Lu3La3MoAs2 (P-62m)

Lu3La3MoAs2 was derived from Lu3La3MoSb2 (P-62m; itself made from Lu6MoSb2 by substitution) by replacing Sb by As.

How was it computed?
VASP relaxed the cell in r2SCAN, with PBE PAW potentials (As, Mo_sv, La, Lu), a 500 eV cutoff, Gaussian smearing of 0.1 eV. A copy was also relaxed with PBEsol (VASP) and the machine-learned potential PET-OMAD-S.

Computing times, on virtual CPUs of a shared AMD EPYC server
Method | k-points | One run
r2SCAN (VASP) | 5×5×7 | 3.5 min on 8 CPUs
PBEsol (VASP) | 5×5×7 | 2.3 min on 4 CPUs
PET-OMAD-S | n/a | under 1 s on 1 CPU
One run is the wall time to compute the 9-atom cell from scratch, at fixed geometry with those k-points, plus any analysis of its bands, orbitals and charges, which differs between methods.

The density of states is a broadened average over interpolated bands, and can be 20% or more from the value at the Fermi level itself.

Where are the atoms?
The crystal is hexagonal (P-62m). Its primitive cell in POSCAR format:
Lu3La3MoAs2
1.0
7.9854 0 0
-3.9927 6.9155 0
0 0 4.3895
Mo As La Lu
1 2 3 3
Direct
0 0 0.5
0.6667 0.3333 0
0.3333 0.6667 0
0.5889 0 0.5
0.4111 0.4111 0.5
0 0.5889 0.5
0 0.2371 0
0.7629 0.7629 0
0.2371 0 0

What does the calculation predict?
Formation energy (eV/atom): r2SCAN gives −0.760, PBEsol gives −0.646, PET-OMAD-S gives −0.656
Volume per atom (Å³): r2SCAN gives 26.93, PBEsol gives 25.66, PET-OMAD-S gives 25.75
Bulk modulus (GPa): PET-OMAD-S gives 61
Density of states at E_F (states/eV per atom): r2SCAN gives 0.83, PBEsol gives 0.95

It has no band gap in r2SCAN, and the states at the Fermi level are mainly La d and Lu d.

What is known of its stability?
At 0 K, PET-OMAD-S finds a vibration that is very soft or unstable.